Computed properties of Re2SO9 (Cmmm)

This crystal was derived from W2MoO9 (Cmmm; itself made from WO3 by substitution) by replacing Mo by S, then replacing W by Te, then replacing Te by Re.

PBE: plane-wave DFT, gave the structure
MACE-MPA-0: machine-learned potential, relaxed for itself

Computing times, on virtual CPUs of a shared Intel Xeon (Granite Rapids) server
Method | k-points | One run
PBE | 5×5×8 | 66 s on 1 CPU
r2SCAN | 5×5×8 | 43 s on 1 CPU
HSEsol | 3×3×4 | 4.1 min on 1 CPU
MACE-MPA-0 | n/a | under 1 s on 1 CPU
One run is the wall time to compute the 12-atom cell from scratch, at fixed geometry with those k-points, plus any analysis of its bands, orbitals and charges, which differs between methods.

A machine-learned potential finds that this structure, once disturbed, distorts and gains at least 346 meV per atom. The density of states is a broadened average over interpolated bands, and can be 20% or more from the value at the Fermi level itself. The formation energy's elemental references include the S8 molecule.

Formation energy (eV/atom): PBE gives −1.053
Volume per atom (Å³): PBE gives 13.94, MACE-MPA-0 gives 13.41
Bulk modulus (GPa): MACE-MPA-0 gives 161
Density of states within 0.4 eV of E_F (states/eV per atom): PBE gives 0.12

It has no band gap in PBE, and the states at the Fermi level are mainly O p and Re d.

At 0 K, MACE-MPA-0 finds it unstable, with imaginary vibration at the zone centre (down to 684i cm⁻¹).

data_Re2SO9
_symmetry_space_group_name_H-M 'Cmmm'
_symmetry_Int_Tables_number 65
_cell_length_a 7.337
_cell_length_b 12.21
_cell_length_c 3.736
_cell_angle_alpha 90
_cell_angle_beta 90
_cell_angle_gamma 90
loop_
_atom_site_label
_atom_site_fract_x
_atom_site_fract_y
_atom_site_fract_z
O1 0 0.2098 0
O2 0.3182 0.1046 0
O3 0.25 0.25 0.5
O4 0 0.5 0.5
S1 0 0.5 0
Re1 0.25 0.25 0